Relaxed structures: Pd5PtGe3

Biaxial strain was applied to Pd5PtGe3 in the (001) plane. Positive strain is tensile. Indices refer to the conventional cell of the ordered crystal (Amm2). On the hexagonal axes of the simpler crystal in which Pd and Pt aren't told apart, (001) is of the type {11-20}. The atoms and the rest of the lattice relaxed, so that the only stress is the imposed one.

Pd5PtGe3 (Amm2), -3% biaxial strain in the (001) plane, relaxed in PBEsol (VASP):
{"group": "Amm2", "cell": {"a": 3.381, "b": 11.167, "c": 6.97}, "sites": [["Ge", "2b", 0.5, 0, 0.0073], ["Ge", "4d", 0, 0.1663, 0.5049], ["Pd", "2b", 0.5, 0, 0.6121], ["Pd", "4d", 0, 0.1345, 0.8631], ["Pd", "4e", 0.5, 0.1994, 0.184], ["Pt", "2a", 0, 0, 0.2767]]}

Pd5PtGe3 (Amm2), -1.5% biaxial strain in the (001) plane, relaxed in PBEsol (VASP):
{"group": "Amm2", "cell": {"a": 3.433, "b": 11.34, "c": 6.804}, "sites": [["Ge", "2b", 0.5, 0, 0.0042], ["Ge", "4d", 0, 0.1667, 0.5029], ["Pd", "2b", 0.5, 0, 0.6116], ["Pd", "4d", 0, 0.1341, 0.8645], ["Pd", "4e", 0.5, 0.199, 0.1882], ["Pt", "2a", 0, 0, 0.2731]]}

Pd5PtGe3 (Amm2), +1.5% biaxial strain in the (001) plane, relaxed in PBEsol (VASP):
{"group": "Amm2", "cell": {"a": 3.537, "b": 11.685, "c": 6.529}, "sites": [["Ge", "2b", 0.5, 0, 0.9988], ["Ge", "4d", 0, 0.168, 0.5019], ["Pd", "2b", 0.5, 0, 0.3897], ["Pd", "4d", 0, 0.1331, 0.133], ["Pd", "4e", 0.5, 0.1989, 0.8055], ["Pt", "2a", 0, 0, 0.7306]]}

Pd5PtGe3 (Amm2), +3% biaxial strain in the (001) plane, relaxed in PBEsol (VASP):
{"group": "Amm2", "cell": {"a": 3.59, "b": 11.858, "c": 6.403}, "sites": [["Ge", "2b", 0.5, 0, 0.9977], ["Ge", "4d", 0, 0.169, 0.5048], ["Pd", "2b", 0.5, 0, 0.3895], ["Pd", "4d", 0, 0.1322, 0.1317], ["Pd", "4e", 0.5, 0.2, 0.8051], ["Pt", "2a", 0, 0, 0.7298]]}

Pd5PtGe3 (Amm2), +3% biaxial strain in the (001) plane, other dimensions held, relaxed in PBEsol (VASP):
{"group": "Amm2", "cell": {"a": 3.59, "b": 11.858, "c": 6.66}, "sites": [["Ge", "2b", 0.5, 0, 0.9975], ["Ge", "4d", 0, 0.1676, 0.502], ["Pd", "2b", 0.5, 0, 0.3873], ["Pd", "4d", 0, 0.1337, 0.1339], ["Pd", "4e", 0.5, 0.1979, 0.807], ["Pt", "2a", 0, 0, 0.7294]]}
